Relaxed structures: Cu2SnTe3

In Cu2SnTe3, one Cu atom in 10 was replaced by Si or Bi. All runs used one cell of 30 atoms, in which the atoms and the lattice relaxed.

Cu2SnTe3 (started in Cm), relaxed in HSEsol:
{"group": "Imm2", "cell": {"a": 4.319, "b": 12.857, "c": 6.027}, "sites": [["Cu", "4d", 0, 0.1698, 0.0002], ["Sn", "2b", 0, 0.5, 0.9715], ["Te", "2a", 0, 0, 0.7725], ["Te", "4d", 0, 0.3219, 0.7251]]}

Si substituting for Cu in Cu2SnTe3 (Cm), 1 in 10, relaxed in r2SCAN:
30
Lattice="-6.5268 6.6269 -2.9037 -6.3337 -6.5069 -3.0532 -8.7535 0.1959 6.3365" pbc="T T T"
Te -10.932 0.112 -4.285
Te -15.165 0.328 -3.848
Cu -10.667 2.372 -3.065
Cu -10.766 -2.128 -2.982
Cu -6.372 -2.186 -2.934
Te -4.097 -2.217 -1.708
Te -12.893 -2.365 -1.551
Te -8.587 -2.19 -1.594
Te -4.289 2.37 -1.566
Te -8.555 2.545 -1.638
Te -12.826 2.564 -1.622
Sn -0.38 -0.067 -0.169
Sn -8.714 0.179 -0.094
Sn -13.071 0.049 0.03
Sn -4.214 0.048 0.014
Si -12.919 4.392 0.135
Cu -8.694 4.423 0.123
Cu -8.658 -4 0.216
Sn -17.48 0.292 0.21
Cu -12.966 -4.159 0.283
Te -10.796 -3.964 1.598
Te -14.965 4.337 1.575
Te -10.819 4.313 1.627
Te -15.093 -3.916 1.681
Te -10.806 0.218 1.88
Te -6.518 0.17 1.878
Te -15.243 0.18 2.014
Cu -10.695 -1.987 3.199
Cu -15.145 2.384 3.314
Cu -10.913 2.378 3.34

Si substituting for Cu in Cu2SnTe3 (Cm), 1 in 10, relaxed in PBEsol:
30
Lattice="-6.4576 6.5777 -2.8717 -6.2427 -6.4379 -3.0261 -8.6539 0.2129 6.2936" pbc="T T T"
Te -10.845 0.123 -4.198
Te -14.952 0.348 -3.776
Cu -10.631 -2.103 -2.951
Cu -10.543 2.364 -3.037
Cu -6.289 -2.147 -2.912
Te -4.037 -2.22 -1.722
Te -8.444 2.565 -1.651
Te -8.475 -2.168 -1.593
Te -4.233 2.371 -1.56
Te -12.662 2.555 -1.607
Te -12.725 -2.366 -1.532
Sn -0.399 -0.053 -0.159
Sn -8.612 0.208 -0.086
Sn -4.169 0.038 0.019
Sn -12.939 0.062 0.025
Cu -8.579 4.389 0.114
Cu -8.526 -3.941 0.215
Sn -17.311 0.299 0.215
Si -12.758 4.387 0.151
Cu -12.795 -4.1 0.322
Te -10.635 -3.888 1.591
Te -10.652 4.269 1.616
Te -14.812 4.352 1.614
Te -14.91 -3.835 1.674
Te -10.702 0.237 1.887
Te -6.449 0.207 1.901
Te -15.07 0.216 2.023
Cu -10.551 -1.938 3.186
Cu -14.965 2.404 3.29
Cu -10.795 2.369 3.312

Si substituting for Cu in Cu2SnTe3 (Cm), 1 in 10, relaxed in HSE06:
30
Lattice="-6.6253 6.62 -2.8838 -6.4061 -6.4792 -3.0368 -8.8873 0.2124 6.3352" pbc="T T T"
Te -11.06 0.108 -4.354
Te -15.398 0.384 -3.842
Cu -10.795 2.356 -3.043
Cu -6.457 -2.184 -2.874
Cu -10.908 -2.096 -2.947
Te -4.139 -2.148 -1.658
Te -8.675 2.514 -1.575
Te -12.998 2.551 -1.598
Te -13.074 -2.275 -1.517
Te -8.709 -2.148 -1.538
Te -4.379 2.336 -1.548
Sn -8.817 0.18 -0.078
Sn -4.232 0.073 0.021
Sn -13.217 0.077 0.08
Si -13.1 4.397 0.123
Sn -17.742 0.343 0.243
Cu -8.843 4.457 0.161
Cu -13.174 -4.12 0.306
Cu -8.807 -3.965 0.294
Te -10.988 -3.96 1.643
Te -15.113 4.36 1.558
Te -15.306 -3.909 1.726
Te -11.042 4.406 1.669
Te -6.564 0.139 1.802
Te -10.885 0.252 1.847
Te -15.51 0.167 1.952
Cu -10.822 -1.945 3.244
Cu -15.388 2.363 3.316
Cu -11.081 2.411 3.393
Sn -9.303 0.102 6.123

Si substituting for Cu in Cu2SnTe3 (Cm), 1 in 10, relaxed in HSEsol:
30
Lattice="-6.5101 6.5486 -2.8396 -6.2812 -6.4007 -3.0005 -8.7317 0.2236 6.2662" pbc="T T T"
Te -10.885 0.104 -4.291
Te -15.101 0.402 -3.744
Cu -10.611 2.321 -3.018
Cu -10.703 -2.069 -2.917
Cu -6.333 -2.149 -2.835
Te -4.057 -2.13 -1.638
Te -12.753 2.529 -1.574
Te -8.521 2.514 -1.576
Te -12.824 -2.293 -1.497
Te -8.547 -2.115 -1.518
Te -4.291 2.32 -1.529
Sn -8.666 0.205 -0.079
Sn -4.153 0.075 0.037
Sn -12.997 0.065 0.053
Si -12.855 4.364 0.129
Cu -8.681 4.407 0.16
Cu -12.928 -4.084 0.324
Cu -8.635 -3.894 0.305
Sn -17.42 0.348 0.252
Te -10.779 -3.885 1.641
Te -14.851 4.333 1.568
Te -15.029 -3.84 1.721
Te -10.814 4.355 1.665
Te -6.458 0.181 1.804
Te -10.72 0.266 1.838
Te -15.207 0.188 1.964
Cu -10.624 -1.895 3.218
Cu -15.11 2.372 3.28
Cu -10.887 2.393 3.343
Sn -9.188 0.111 6.053

Bi substituting for Cu in Cu2SnTe3 (Cm), 1 in 10, relaxed in r2SCAN:
30
Lattice="-6.5664 6.5438 -3.2118 -6.6606 -6.5104 -2.9396 -8.8891 -0.19 6.3021" pbc="T T T"
Te -15.424 -0.06 -4.41
Te -11.054 -0.027 -4.422
Cu -10.935 2.3 -3.263
Cu -6.744 -2.363 -2.951
Cu -11.131 -2.228 -3.022
Cu -6.671 2.009 -2.913
Te -13.199 2.334 -1.991
Te -4.438 -2.345 -1.793
Te -4.341 2.341 -1.83
Te -8.957 -2.456 -1.652
Te -8.908 2.313 -1.672
Te -13.239 -2.168 -1.496
Sn -4.257 0.011 -0.307
Sn -8.939 -0.077 -0.201
Cu -8.705 4.278 -0.004
Bi -13.331 4.483 -0.038
Cu -8.941 -4.351 0.075
Sn -17.716 -0.11 0.053
Cu -13.284 -4.136 0.191
Sn -13.28 0.187 0.213
Te -6.554 0.456 1.299
Te -11.082 -4.406 1.504
Te -10.78 3.969 1.529
Te -15.45 -4.402 1.594
Te -15.752 3.755 1.707
Te -10.791 -0.277 1.908
Te -15.723 -0.346 2.006
Cu -11.106 -2.5 3.206
Cu -10.985 1.969 3.177
Sn -8.9 -0.23 6.163

Bi substituting for Cu in Cu2SnTe3 (Cm), 1 in 10, relaxed in PBEsol:
30
Lattice="-6.5541 6.5328 -3.1453 -6.5787 -6.4959 -3.0132 -8.76 -0.0783 6.1686" pbc="T T T"
Te -15.249 0.011 -4.368
Te -10.944 -0.022 -4.311
Cu -10.9 2.273 -3.187
Cu -6.633 -2.273 -3.077
Cu -10.929 -2.249 -3.058
Cu -6.585 2.104 -2.972
Te -13.117 2.28 -1.905
Te -4.459 -2.403 -1.772
Te -8.8 2.372 -1.759
Te -4.351 2.388 -1.793
Te -8.776 -2.415 -1.721
Te -13.071 -2.347 -1.683
Sn -8.915 -0.015 -0.256
Sn -4.206 -0.001 -0.289
Sn -17.516 0.013 -0.059
Sn -13.189 -0.015 -0.08
Cu -8.591 4.29 -0.095
Cu -8.794 -4.283 0.004
Bi -13.135 4.536 0.02
Cu -13.148 -4.163 0.11
Te -6.561 0.478 1.31
Te -15.329 -4.252 1.397
Te -10.946 -4.229 1.352
Te -10.556 4.038 1.522
Te -15.696 3.963 1.558
Te -10.966 -0.112 1.786
Te -15.362 -0.125 1.851
Cu -11.081 -2.334 3.037
Cu -10.927 2.066 3.097
Sn -8.709 -0.078 6.076
